Computed properties of SrAg4CdO4 (C2)

SrAg4CdO4 was built from SrAg4PbO4 (C2; itself made from Cu2PbO2 by substitution) by replacing Pb by Cd.

How was it computed?
PBE: plane-wave DFT (our DFT code), gave the structure
MACE-MPA-0: machine-learned potential, relaxed for itself
r2SCAN+rVV10: meta-GGA DFT (our DFT code), at the PBE geometry

Computing times, on virtual CPUs of a shared Intel Xeon (Granite Rapids) server
Method | k-points | One run
PBE (our DFT code) | 5×5×5 | 71 s on 1 CPU
r2SCAN+rVV10 (our DFT code) | 5×5×5 | 98 s on 1 CPU
MACE-MPA-0 | n/a | under 1 s on 1 CPU
One run is the wall time to compute the 10-atom cell from scratch, at fixed geometry with those k-points, plus any analysis of its bands, orbitals and charges, which differs between methods.

Where are the atoms?
Monoclinic, C2 (No. 5), with a = 8.893 Å, b = 9.164 Å, c = 6.341 Å, β = 132.7°
O 4c (0.310, 0.914, 0.037), 4c (0.284, 0.080, 0.490)
Sr 2a (0, 0.595, 0)
Ag 4c (0.492, 0.492, 0.233), 4c (0.236, 0.247, 0.225)
Cd 2b (0, 0.438, 1/2)

Sr has 4 O at 2.40 to 2.49 Å; Cd has 4 O at 2.19 to 2.28 Å.

What does the calculation predict?
Property | PBE | MACE-MPA-0 | r2SCAN+rVV10
Band gap (eV) | 0.54 | n/a | 0.75
Formation energy (eV/atom) | −0.772 | −0.879 | n/a
Volume per atom (Å³) | 19.00 | 19.18 | n/a
Bulk modulus (GPa) | n/a | 33 | n/a
Harmonic-mean electron mass (m_e) | 0.499 | n/a | 0.512
Harmonic-mean hole mass (m_e) | 1.47 | n/a | 1.48

In PBE the gap is indirect; the valence edge is mainly Ag d and O p. Local-orbital PBEsol in the program SIESTA disagrees on the volume per atom, giving 15.86 Å³.

What is known of its stability?
At 0 K, MACE-MPA-0 finds a vibration that is very soft or unstable.